Relaxed structures: WMoCuAl9

In WMoCuAl9, one Al atom in 27 (site 4 of 4) was replaced by Ga or Sn. All runs used one cell of 36 atoms, in which the atoms and the lattice relaxed.

WMoCuAl9 (P312), relaxed in r2SCAN+D3(BJ):
{"group": "P312", "cell": {"a": 4.832, "c": 8.677}, "sites": [["Al", "1c", "1/3", "2/3", 0], ["Al", "1d", "1/3", "2/3", 0.5], ["Al", "1f", "2/3", "1/3", 0.5], ["Al", "6l", 0.0018, 0.3262, 0.2439], ["Cu", "1a", 0, 0, 0], ["Mo", "1e", "2/3", "1/3", 0], ["W", "1b", 0, 0, 0.5]]}

WMoCuAl9 (P312), relaxed in HSE06:
{"group": "P312", "cell": {"a": 4.886, "c": 8.68}, "sites": [["Al", "1c", "1/3", "2/3", 0], ["Al", "1d", "1/3", "2/3", 0.5], ["Al", "1f", "2/3", "1/3", 0.5], ["Al", "6l", 0.0006, 0.3252, 0.2431], ["Cu", "1a", 0, 0, 0], ["Mo", "1e", "2/3", "1/3", 0], ["W", "1b", 0, 0, 0.5]]}

Ga substituting for Al (site 4 of 4) in WMoCuAl9 (P312), 1 in 27, relaxed in r2SCAN:
{"group": "R32", "cell": {"a": 8.425, "c": 26.118}, "sites": [["Al", "6c", 0, 0, 0.3333], ["Al", "9d", 0, 0.6659, 0], ["Al", "9e", 0, 0.6669, 0.5], ["Al", "18f", 0.1075, 0.5498, 0.4187], ["Al", "18f", 0.1078, 0.5498, 0.0853], ["Al", "18f", 0.1083, 0.5504, 0.752], ["Cu", "9e", 0, 0.3332, 0.5], ["Ga", "3a", 0, 0, 0], ["Mo", "3b", 0, 0, 0.5], ["Mo", "6c", 0, 0, 0.1667], ["W", "9d", 0, 0.3336, 0]]}

Ga substituting for Al (site 4 of 4) in WMoCuAl9 (P312), 1 in 27, relaxed in PBEsol:
{"group": "R32", "cell": {"a": 8.43, "c": 26.084}, "sites": [["Al", "6c", 0, 0, 0.3333], ["Al", "9d", 0, 0.666, 0], ["Al", "9e", 0, 0.6669, 0.5], ["Al", "18f", 0.1078, 0.2251, 0.4188], ["Al", "18f", 0.1079, 0.2244, 0.0854], ["Al", "18f", 0.108, 0.5494, 0.4188], ["Cu", "9e", 0, 0.3333, 0.5], ["Ga", "3a", 0, 0, 0], ["Mo", "3b", 0, 0, 0.5], ["Mo", "6c", 0, 0, 0.1667], ["W", "9d", 0, 0.3336, 0]]}

Ga substituting for Al (site 4 of 4) in WMoCuAl9 (P312), 1 in 27, relaxed in r2SCAN+D3(BJ):
{"group": "R32", "cell": {"a": 8.375, "c": 25.998}, "sites": [["Al", "6c", 0, 0, 0.1667], ["Al", "9d", 0, 0.667, 0], ["Al", "9e", 0, 0.6658, 0.5], ["Al", "18f", 0.1074, 0.55, 0.9187], ["Al", "18f", 0.1077, 0.55, 0.5853], ["Al", "18f", 0.1083, 0.5507, 0.2519], ["Cu", "9d", 0, 0.3333, 0], ["Ga", "3b", 0, 0, 0.5], ["Mo", "3a", 0, 0, 0], ["Mo", "6c", 0, 0, 0.3333], ["W", "9e", 0, 0.3335, 0.5]]}

Ga substituting for Al (site 4 of 4) in WMoCuAl9 (P312), 1 in 27, relaxed in HSE06:
{"group": "R32", "cell": {"a": 8.473, "c": 25.999}, "sites": [["Al", "6c", 0, 0, 0.1667], ["Al", "9d", 0, 0.6669, 0], ["Al", "9e", 0, 0.6657, 0.5], ["Al", "18f", 0.1079, 0.5496, 0.9189], ["Al", "18f", 0.1081, 0.2252, 0.9189], ["Al", "18f", 0.1083, 0.2246, 0.5855], ["Cu", "9d", 0, 0.3331, 0], ["Ga", "3b", 0, 0, 0.5], ["Mo", "3a", 0, 0, 0], ["Mo", "6c", 0, 0, 0.3332], ["W", "9e", 0, 0.3338, 0.5]]}

Sn substituting for Al (site 4 of 4) in WMoCuAl9 (P312), 1 in 27, relaxed in r2SCAN:
{"group": "R32", "cell": {"a": 8.471, "c": 26.202}, "sites": [["Al", "6c", 0, 0, 0.1664], ["Al", "9d", 0, 0.6645, 0], ["Al", "9e", 0, 0.6594, 0.5], ["Al", "18f", 0.1023, 0.5455, 0.2542], ["Al", "18f", 0.1074, 0.55, 0.5858], ["Al", "18f", 0.1078, 0.5496, 0.9187], ["Cu", "9d", 0, 0.3336, 0], ["Mo", "3a", 0, 0, 0], ["Mo", "6c", 0, 0, 0.3329], ["Sn", "3b", 0, 0, 0.5], ["W", "9e", 0, 0.3353, 0.5]]}

Sn substituting for Al (site 4 of 4) in WMoCuAl9 (P312), 1 in 27, relaxed in PBEsol:
{"group": "R32", "cell": {"a": 8.476, "c": 26.17}, "sites": [["Al", "6c", 0, 0, 0.1664], ["Al", "9d", 0, 0.6645, 0], ["Al", "9e", 0, 0.6595, 0.5], ["Al", "18f", 0.1033, 0.5456, 0.2543], ["Al", "18f", 0.1076, 0.225, 0.2521], ["Al", "18f", 0.108, 0.5496, 0.586], ["Cu", "9d", 0, 0.3337, 0], ["Mo", "3a", 0, 0, 0], ["Mo", "6c", 0, 0, 0.3328], ["Sn", "3b", 0, 0, 0.5], ["W", "9e", 0, 0.3353, 0.5]]}

Sn substituting for Al (site 4 of 4) in WMoCuAl9 (P312), 1 in 27, relaxed in r2SCAN+D3(BJ):
{"group": "R32", "cell": {"a": 8.421, "c": 26.082}, "sites": [["Al", "6c", 0, 0, 0.3336], ["Al", "9d", 0, 0.6596, 0], ["Al", "9e", 0, 0.6646, 0.5], ["Al", "18f", 0.1023, 0.5457, 0.7542], ["Al", "18f", 0.1073, 0.5502, 0.0858], ["Al", "18f", 0.1077, 0.55, 0.4186], ["Cu", "9e", 0, 0.3338, 0.5], ["Mo", "3b", 0, 0, 0.5], ["Mo", "6c", 0, 0, 0.1672], ["Sn", "3a", 0, 0, 0], ["W", "9d", 0, 0.3354, 0]]}

Sn substituting for Al (site 4 of 4) in WMoCuAl9 (P312), 1 in 27, relaxed in HSE06:
{"group": "R32", "cell": {"a": 8.511, "c": 26.102}, "sites": [["Al", "6c", 0, 0, 0.1665], ["Al", "9d", 0, 0.6643, 0], ["Al", "9e", 0, 0.6592, 0.5], ["Al", "18f", 0.1032, 0.5459, 0.2544], ["Al", "18f", 0.1078, 0.5499, 0.5861], ["Al", "18f", 0.108, 0.2251, 0.2522], ["Cu", "9d", 0, 0.3338, 0], ["Mo", "3a", 0, 0, 0], ["Mo", "6c", 0, 0, 0.3328], ["Sn", "3b", 0, 0, 0.5], ["W", "9e", 0, 0.335, 0.5]]}
